Crystal record: Sr2AgCuO4 (C2/m)

The starting structure is a calculated one, made by putting other elements into a structure from the Materials Project or the Crystallography Open Database and relaxing it with the learned potential PET-OMat.

Method
The geometry is from PBEsol (our DFT code, 420 eV cutoff) under symmetry constraints. Single-point runs followed with the hybrid HSE06 (our DFT code). Values from the machine-learned potential MACE-MPA-0 follow a separate relaxation.

Computing times, on virtual CPUs of a shared AMD EPYC server
Method | k-points | One run
PBEsol (our DFT code) | 5×5×7 | 31 s on 1 CPU
TASK (VASP) | 5×5×7 | not given
HSE06 (our DFT code) | 3×3×4 | 40 s on 1 CPU
HSE12 (VASP) | 3×3×4 | not given
MACE-MPA-0 | n/a | under 1 s on 1 CPU
PBEsol+DMFT (w2dynamics) | 10×6×6 | not given
One run is the wall time to compute the 8-atom cell from scratch, at fixed geometry with those k-points, plus any analysis of its bands, orbitals and charges, which differs between methods. DMFT's k-points and times are for primitive cells, which can have fewer atoms, and one run covers its bands and all the iterations of its loop.

Structure
data_Sr2AgCuO4
_symmetry_space_group_name_H-M 'C2/m'
_symmetry_Int_Tables_number 12
_cell_length_a 7.329
_cell_length_b 8.924
_cell_length_c 3.509
_cell_angle_alpha 90
_cell_angle_beta 90.67
_cell_angle_gamma 90
loop_
_atom_site_label
_atom_site_fract_x
_atom_site_fract_y
_atom_site_fract_z
O1 0 0.288 0
O2 0.7373 0 0.1961
Cu1 0 0.5 0
Sr1 0.25 0.25 0.5
Ag1 0 0 0

Sr has 6 O at 2.47 to 2.57 Å; Cu has 4 O at 1.86 to 1.89 Å; Ag has 4 O at 2.05 to 2.57 Å.

Properties
Band gap (eV): PBEsol gives 0.58, HSE06 gives 1.44
Formation energy (eV/atom): PBEsol gives −1.640, MACE-MPA-0 gives −1.722
Volume per atom (Å³): PBEsol gives 14.34, MACE-MPA-0 gives 15.33
Highest TO phonon at Γ (cm⁻¹): PBEsol gives 591, MACE-MPA-0 gives 518

In PBEsol the gap is indirect; the valence edge is mainly O p and Ag d; the conduction edge is mainly O p and Cu d. r2SCAN in the program VASP has no result, as it relaxes the crystal to another structure. Dynamical mean-field theory (PBEsol+DMFT in w2dynamics; U = 9.4 eV and J = 0.98 eV on Cu d; a static U of 8 eV on O p) describes the paramagnet at 600 K. Such results depend on U and J, and some true Mott insulators stay metals. The paramagnet is a semimetal, or has a gap too narrow to survive at this temperature. It has no large unscreened d moment.

Stability
At 0 K, PBEsol finds it unstable against strain.